Relaxed structures: Ag6AsPS6

A uniaxial stress strained Ag6AsPS6 along [0001]. Positive strain is tensile. Indices refer to the conventional cell of the ordered crystal (R3). The atoms and the rest of the lattice relaxed, so that the only stress is the imposed one.

Ag6AsPS6 (R3), relaxed in r2SCAN (VASP):
{"group": "R3", "cell": {"a": 10.594, "c": 9.251}, "sites": [["Ag", "9b", 0.0857, 0.3802, 0.9576], ["Ag", "9b", 0.0868, 0.7213, 0.4428], ["As", "3a", 0, 0, 0], ["P", "3a", 0, 0, 0.5145], ["S", "9b", 0.0983, 0.208, 0.6199], ["S", "9b", 0.0991, 0.8814, 0.1189]]}

Ag6AsPS6 (R3), -1.2% uniaxial strain along [0001], relaxed in r2SCAN (VASP):
{"group": "R3", "cell": {"a": 10.644, "c": 9.137}, "sites": [["Ag", "9b", 0.0834, 0.3781, 0.9578], ["Ag", "9b", 0.0865, 0.724, 0.4403], ["As", "3a", 0, 0, 0.0002], ["P", "3a", 0, 0, 0.5144], ["S", "9b", 0.0981, 0.2071, 0.6213], ["S", "9b", 0.0985, 0.8813, 0.1199]]}

Ag6AsPS6 (R3), -1.2% uniaxial strain along [0001], relaxed in PBEsol (VASP):
{"group": "R3", "cell": {"a": 10.616, "c": 8.699}, "sites": [["Ag", "9b", 0.0649, 0.3768, 0.9702], ["Ag", "9b", 0.0739, 0.7185, 0.4353], ["As", "3a", 0, 0, 0.9915], ["P", "3a", 0, 0, 0.5034], ["S", "9b", 0.0967, 0.2065, 0.6206], ["S", "9b", 0.0971, 0.879, 0.1198]]}

Ag6AsPS6 (R3), +1.2% uniaxial strain along [0001], relaxed in r2SCAN (VASP):
{"group": "R3", "cell": {"a": 10.552, "c": 9.358}, "sites": [["Ag", "9b", 0.0869, 0.3813, 0.9575], ["Ag", "9b", 0.0874, 0.7205, 0.4437], ["As", "3a", 0, 0, 0.0007], ["P", "3a", 0, 0, 0.515], ["S", "9b", 0.099, 0.2088, 0.6193], ["S", "9b", 0.1, 0.8816, 0.1184]]}

Ag6AsPS6 (R3), +1.2% uniaxial strain along [0001], relaxed in PBEsol (VASP):
{"group": "R3", "cell": {"a": 10.534, "c": 8.911}, "sites": [["Ag", "9b", 0.0671, 0.3786, 0.9699], ["Ag", "9b", 0.0756, 0.7178, 0.4362], ["As", "3a", 0, 0, 0.9942], ["P", "3a", 0, 0, 0.5044], ["S", "9b", 0.0982, 0.2083, 0.6185], ["S", "9b", 0.0986, 0.8792, 0.1199]]}

Ag6AsPS6 (R3), +2.4% uniaxial strain along [0001], relaxed in r2SCAN (VASP):
{"group": "R3", "cell": {"a": 10.509, "c": 9.469}, "sites": [["Ag", "9b", 0.0879, 0.7196, 0.4446], ["Ag", "9b", 0.0881, 0.3824, 0.9573], ["As", "3a", 0, 0, 0.0013], ["P", "3a", 0, 0, 0.5157], ["S", "9b", 0.0997, 0.2097, 0.6187], ["S", "9b", 0.101, 0.8818, 0.1179]]}

Ag6AsPS6 (R3), +2.4% uniaxial strain along [0001], relaxed in PBEsol (VASP):
{"group": "R3", "cell": {"a": 10.485, "c": 9.016}, "sites": [["Ag", "9b", 0.0703, 0.3805, 0.9687], ["Ag", "9b", 0.0777, 0.7168, 0.4386], ["As", "3a", 0, 0, 0.9944], ["P", "3a", 0, 0, 0.5048], ["S", "9b", 0.0984, 0.2093, 0.6177], ["S", "9b", 0.0991, 0.879, 0.1193]]}

Ag6AsPS6 (R3), +2.4% uniaxial strain along [0001], other dimensions held, relaxed in r2SCAN (VASP):
{"group": "R3", "cell": {"a": 10.595, "c": 9.469}, "sites": [["Ag", "9b", 0.0833, 0.3789, 0.9573], ["Ag", "9b", 0.0853, 0.721, 0.442], ["As", "3a", 0, 0, 0.004], ["P", "3a", 0, 0, 0.5168], ["S", "9b", 0.1018, 0.2088, 0.619], ["S", "9b", 0.1026, 0.8838, 0.1189]]}

Ag6AsPS6 (R3), +2.4% uniaxial strain along [0001], other dimensions held, relaxed in PBEsol (VASP):
{"group": "R3", "cell": {"a": 10.577, "c": 9.016}, "sites": [["Ag", "9b", 0.0621, 0.3758, 0.9712], ["Ag", "9b", 0.0728, 0.719, 0.432], ["As", "3a", 0, 0, 0.9996], ["P", "3a", 0, 0, 0.5059], ["S", "9b", 0.1012, 0.2084, 0.6174], ["S", "9b", 0.1012, 0.8811, 0.1217]]}
